Relaxed structures: GeSi3C3Sn

Hydrostatic pressure was applied to GeSi3C3Sn. The atoms and the lattice relaxed at each pressure.

GeSi3C3Sn (P3m1), unstable to distortion according to a learned potential, relaxed in rev-vdW-DF2 (Quantum ESPRESSO):
{"group": "P3m1", "cell": {"a": 3.092, "c": 13.763}, "sites": [["C", "1a", 0, 0, 0.6935], ["C", "1c", "2/3", "1/3", 0.5108], ["C", "1c", "2/3", "1/3", 0.878], ["Ge", "1a", 0, 0, 0.105], ["Si", "1a", 0, 0, 0.5539], ["Si", "1a", 0, 0, 0.9235], ["Si", "1c", "2/3", "1/3", 0.7385], ["Sn", "1c", "2/3", "1/3", 0.3468]]}

GeSi3C3Sn (P3m1), at 1.5 GPa, relaxed in rev-vdW-DF2 (Quantum ESPRESSO):
{"group": "P3m1", "cell": {"a": 3.082, "c": 13.606}, "sites": [["C", "1a", 0, 0, 0.6933], ["C", "1c", "2/3", "1/3", 0.5089], ["C", "1c", "2/3", "1/3", 0.8795], ["Ge", "1a", 0, 0, 0.1083], ["Si", "1a", 0, 0, 0.5524], ["Si", "1a", 0, 0, 0.9255], ["Si", "1c", "2/3", "1/3", 0.7387], ["Sn", "1c", "2/3", "1/3", 0.3434]]}

GeSi3C3Sn (P3m1), at 3 GPa, relaxed in rev-vdW-DF2 (Quantum ESPRESSO):
{"group": "P3m1", "cell": {"a": 3.072, "c": 13.477}, "sites": [["C", "1a", 0, 0, 0.6931], ["C", "1c", "2/3", "1/3", 0.5074], ["C", "1c", "2/3", "1/3", 0.8807], ["Ge", "1a", 0, 0, 0.1109], ["Si", "1a", 0, 0, 0.5512], ["Si", "1a", 0, 0, 0.9271], ["Si", "1c", "2/3", "1/3", 0.7389], ["Sn", "1c", "2/3", "1/3", 0.3406]]}

GeSi3C3Sn (P3m1), at 4.5 GPa, relaxed in rev-vdW-DF2 (Quantum ESPRESSO):
{"group": "P3m1", "cell": {"a": 3.062, "c": 13.364}, "sites": [["C", "1a", 0, 0, 0.693], ["C", "1c", "2/3", "1/3", 0.506], ["C", "1c", "2/3", "1/3", 0.8817], ["Ge", "1a", 0, 0, 0.1131], ["Si", "1a", 0, 0, 0.5503], ["Si", "1a", 0, 0, 0.9285], ["Si", "1c", "2/3", "1/3", 0.7391], ["Sn", "1c", "2/3", "1/3", 0.3383]]}

GeSi3C3Sn (P3m1), at 6 GPa, relaxed in rev-vdW-DF2 (Quantum ESPRESSO):
{"group": "P3m1", "cell": {"a": 3.054, "c": 13.261}, "sites": [["C", "1a", 0, 0, 0.6929], ["C", "1c", "2/3", "1/3", 0.5049], ["C", "1c", "2/3", "1/3", 0.8827], ["Ge", "1a", 0, 0, 0.1151], ["Si", "1a", 0, 0, 0.5494], ["Si", "1a", 0, 0, 0.9297], ["Si", "1c", "2/3", "1/3", 0.7392], ["Sn", "1c", "2/3", "1/3", 0.3362]]}
